Relaxed structures: Y2ScInN

In Y2ScInN, every Y atom was replaced by Ti, Ni, La or Lu. Each began in the structure of Y2ScInN, and the atoms and the lattice relaxed within its symmetry.

Y2ScInN (P4/mmm), relaxed in WC (Quantum ESPRESSO):
{"group": "P4/mmm", "cell": {"a": 4.759, "c": 4.462}, "sites": [["In", "1a", 0, 0, 0], ["N", "1d", 0.5, 0.5, 0.5], ["Sc", "1c", 0.5, 0.5, 0], ["Y", "2e", 0, 0.5, 0.5]]}

Y2ScInN (P4/mmm), relaxed in BEEF-vdW (VASP):
{"group": "P4/mmm", "cell": {"a": 4.82, "c": 4.524}, "sites": [["In", "1a", 0, 0, 0], ["N", "1d", 0.5, 0.5, 0.5], ["Sc", "1c", 0.5, 0.5, 0], ["Y", "2e", 0, 0.5, 0.5]]}

Y2ScInN (P4/mmm), relaxed in revTPSS (VASP):
{"group": "P4/mmm", "cell": {"a": 4.781, "c": 4.501}, "sites": [["In", "1a", 0, 0, 0], ["N", "1d", 0.5, 0.5, 0.5], ["Sc", "1c", 0.5, 0.5, 0], ["Y", "2e", 0, 0.5, 0.5]]}

Y2ScInN (P4/mmm), relaxed in AM05 (SIESTA):
{"group": "P4/mmm", "cell": {"a": 4.768, "c": 4.472}, "sites": [["In", "1a", 0, 0, 0], ["N", "1d", 0.5, 0.5, 0.5], ["Sc", "1c", 0.5, 0.5, 0], ["Y", "2e", 0, 0.5, 0.5]]}

ScTi2InN (P4/mmm), relaxed in PBEsol (VASP):
{"group": "P4/mmm", "cell": {"a": 4.162, "c": 4.394}, "sites": [["In", "1a", 0, 0, 0], ["N", "1d", 0.5, 0.5, 0.5], ["Sc", "1c", 0.5, 0.5, 0], ["Ti", "2e", 0, 0.5, 0.5]]}

ScTi2InN (P4/mmm), relaxed in BEEF-vdW (VASP):
{"group": "P4/mmm", "cell": {"a": 4.216, "c": 4.461}, "sites": [["In", "1a", 0, 0, 0], ["N", "1d", 0.5, 0.5, 0.5], ["Sc", "1c", 0.5, 0.5, 0], ["Ti", "2e", 0, 0.5, 0.5]]}

ScNi2InN (P4/mmm), relaxed in PBEsol (VASP):
{"group": "P4/mmm", "cell": {"a": 3.994, "c": 4.153}, "sites": [["In", "1a", 0, 0, 0], ["N", "1d", 0.5, 0.5, 0.5], ["Ni", "2e", 0, 0.5, 0.5], ["Sc", "1c", 0.5, 0.5, 0]]}

ScNi2InN (P4/mmm), relaxed in BEEF-vdW (VASP):
{"group": "P4/mmm", "cell": {"a": 4.1, "c": 4.193}, "sites": [["In", "1a", 0, 0, 0], ["N", "1d", 0.5, 0.5, 0.5], ["Ni", "2e", 0, 0.5, 0.5], ["Sc", "1c", 0.5, 0.5, 0]]}

La2ScInN (P4/mmm), relaxed in PBEsol (VASP):
{"group": "P4/mmm", "cell": {"a": 5.115, "c": 4.453}, "sites": [["In", "1a", 0, 0, 0], ["La", "2e", 0, 0.5, 0.5], ["N", "1d", 0.5, 0.5, 0.5], ["Sc", "1c", 0.5, 0.5, 0]]}

La2ScInN (P4/mmm), relaxed in WC (Quantum ESPRESSO):
{"group": "P4/mmm", "cell": {"a": 5.141, "c": 4.43}, "sites": [["In", "1a", 0, 0, 0], ["La", "2e", 0, 0.5, 0.5], ["N", "1d", 0.5, 0.5, 0.5], ["Sc", "1c", 0.5, 0.5, 0]]}

La2ScInN (P4/mmm), relaxed in BEEF-vdW (VASP):
{"group": "P4/mmm", "cell": {"a": 5.225, "c": 4.496}, "sites": [["In", "1a", 0, 0, 0], ["La", "2e", 0, 0.5, 0.5], ["N", "1d", 0.5, 0.5, 0.5], ["Sc", "1c", 0.5, 0.5, 0]]}

Lu2ScInN (P4/mmm), relaxed in PBEsol (VASP):
{"group": "P4/mmm", "cell": {"a": 4.615, "c": 4.452}, "sites": [["In", "1a", 0, 0, 0], ["Lu", "2e", 0, 0.5, 0.5], ["N", "1d", 0.5, 0.5, 0.5], ["Sc", "1c", 0.5, 0.5, 0]]}

Lu2ScInN (P4/mmm), relaxed in BEEF-vdW (VASP):
{"group": "P4/mmm", "cell": {"a": 4.69, "c": 4.517}, "sites": [["In", "1a", 0, 0, 0], ["Lu", "2e", 0, 0.5, 0.5], ["N", "1d", 0.5, 0.5, 0.5], ["Sc", "1c", 0.5, 0.5, 0]]}

Lu2ScInN (P4/mmm), relaxed in revTPSS (VASP):
{"group": "P4/mmm", "cell": {"a": 4.504, "c": 4.365}, "sites": [["In", "1a", 0, 0, 0], ["Lu", "2e", 0, 0.5, 0.5], ["N", "1d", 0.5, 0.5, 0.5], ["Sc", "1c", 0.5, 0.5, 0]]}

Lu2ScInN (P4/mmm), relaxed in AM05 (SIESTA):
{"group": "P4/mmm", "cell": {"a": 4.619, "c": 4.456}, "sites": [["In", "1a", 0, 0, 0], ["Lu", "2e", 0, 0.5, 0.5], ["N", "1d", 0.5, 0.5, 0.5], ["Sc", "1c", 0.5, 0.5, 0]]}

Lu2ScInN (P4/mmm), held on the lattice of Y2ScInN, relaxed in r2SCAN (VASP):
{"group": "P4/mmm", "cell": {"a": 4.799, "c": 4.517}, "sites": [["In", "1a", 0, 0, 0], ["Lu", "2e", 0, 0.5, 0.5], ["N", "1d", 0.5, 0.5, 0.5], ["Sc", "1c", 0.5, 0.5, 0]]}

Lu2ScInN (P4/mmm), held on the lattice of Y2ScInN, relaxed in PBEsol (VASP):
{"group": "P4/mmm", "cell": {"a": 4.751, "c": 4.466}, "sites": [["In", "1a", 0, 0, 0], ["Lu", "2e", 0, 0.5, 0.5], ["N", "1d", 0.5, 0.5, 0.5], ["Sc", "1c", 0.5, 0.5, 0]]}

Lu2ScInN (P4/mmm), held on the lattice of Y2ScInN, relaxed in BEEF-vdW (VASP):
{"group": "P4/mmm", "cell": {"a": 4.82, "c": 4.524}, "sites": [["In", "1a", 0, 0, 0], ["Lu", "2e", 0, 0.5, 0.5], ["N", "1d", 0.5, 0.5, 0.5], ["Sc", "1c", 0.5, 0.5, 0]]}
